Crystal record: Al4B3Sb3As4 (R3m)

Al4B3Sb3As4 was derived from Al4B3P3As4 (R3m; itself made from AlAs by substitution) by replacing P by Sb.

How was it computed?
The geometry is from r2SCAN (VASP, 520 eV cutoff) under symmetry constraints. Single-point runs followed with the hybrid revPBE0 (VASP). Values from PBEsol (VASP) and the machine-learned potential PET-MAD-S 1.6 follow a separate relaxation.

Computing times, on virtual CPUs of a shared Intel Xeon server
Method | k-points | One run
r2SCAN (VASP) | 7×7×7 | 3.7 min on 6 CPUs
PBEsol (VASP) | 7×7×7 | 3.9 min on 2 CPUs
SCAN (VASP) | 7×7×7 | 41 min on 2 CPUs
revPBE0 (VASP) | 4×4×4 | 18 min on 16 CPUs
PET-MAD-S 1.6 | n/a | under 1 s on 1 CPU
One run is the wall time to compute the 14-atom cell from scratch, at fixed geometry with those k-points, plus any analysis of its bands, orbitals and charges, which differs between methods.

Spin-orbit coupling is left out of the properties listed below, though the crystal holds Sb. revPBE0 is a global hybrid on revPBE. revPBE0 typically makes a semiconductor's gap 0.6 eV too wide.

What does the calculation predict?
Property | Method and value
Band gap (eV) | r2SCAN gives 0.00, revPBE0 gives 0.49, PBEsol gives 0.00
Formation energy (eV/atom) | r2SCAN gives −0.038, PBEsol gives 0.082, PET-MAD-S 1.6 gives −0.049
Volume per atom (Å³) | r2SCAN gives 21.26, PBEsol gives 21.05, PET-MAD-S 1.6 gives 21.14
Bulk modulus (GPa) | PET-MAD-S 1.6 gives 74

It has no band gap in r2SCAN.

What is known of its stability?
At 0 K, PET-MAD-S 1.6 finds no imaginary vibration in a supercell of 56 atoms.

Where are the atoms?
data_Al4B3Sb3As4
_symmetry_space_group_name_H-M 'R3m'
_symmetry_Int_Tables_number 160
_cell_length_a 3.889
_cell_length_b 3.889
_cell_length_c 68.191
_cell_angle_alpha 90
_cell_angle_beta 90
_cell_angle_gamma 120
loop_
_atom_site_label
_atom_site_fract_x
_atom_site_fract_y
_atom_site_fract_z
B1 0 0 0.569
B2 0 0 0.1465
B3 0 0 0.719
Al1 0 0 0.0022
Al2 0 0 0.2791
Al3 0 0 0.857
Al4 0 0 0.4295
Sb1 0 0 0.318
Sb2 0 0 0.4689
Sb3 0 0 0.0413
As1 0 0 0.5996
As2 0 0 0.893
As3 0 0 0.1772
As4 0 0 0.7497